Crystal record: AgZn2Sn (F-43m)

This crystal was built from HgZn2Pb (F-43m; itself made from LiIn by substitution) by replacing Pb by Sn, then replacing Hg by Ag.

GPAW relaxed the cell in PBEsol, with GPAW's PBE PAW data sets, plane waves to 550 eV, Gaussian smearing of 0.1 eV. A copy was also relaxed with the machine-learned potential MACE-MPA-0.

Computing times, on virtual CPUs of a shared server
Method | k-points | One run
PBEsol (GPAW) | 10×10×10 | 2.9 min on 2 CPUs
MACE-MPA-0 | n/a | under 1 s on 1 CPU
One run is the wall time to compute the 4-atom cell from scratch, at fixed geometry with those k-points, plus any analysis of its bands, orbitals and charges, which differs between methods.

A machine-learned potential finds that this structure, once disturbed, distorts and gains at least 83 meV per atom. The density of states is a broadened average over interpolated bands, and can be 20% or more from the value at the Fermi level itself. In a related crystal, the density of states at E_F still moved on a denser k-mesh. The Fermi velocity is from interpolated bands, which at times puts it 10 to 20% too low. A review of the runs doubts the density of states from PBEsol (GPAW), as the k-mesh, or the interpolation on it, may be too coarse.

Property | PBEsol | MACE-MPA-0
Formation energy (eV/atom) | 0.175 | 0.146
Volume per atom (Å³) | 18.29 | 19.54
Density of states at E_F (states/eV per atom) | 0.46 | n/a
Mean Fermi velocity (10⁵ m/s) | 11.0 | n/a

It has no band gap in PBEsol.

At 0 K, MACE-MPA-0 finds it unstable against strain. In PBEsol it is unstable against its elements.

{"space_group": "F-43m (No. 216)", "abc_angstrom": [6.639, 6.639, 6.639], "angles": [90, 90, 90], "sites": [["Zn", "4b", 0, 0, 0.5], ["Zn", "4d", 0.25, 0.25, 0.75], ["Ag", "4c", 0.25, 0.25, 0.25], ["Sn", "4a", 0, 0, 0]]}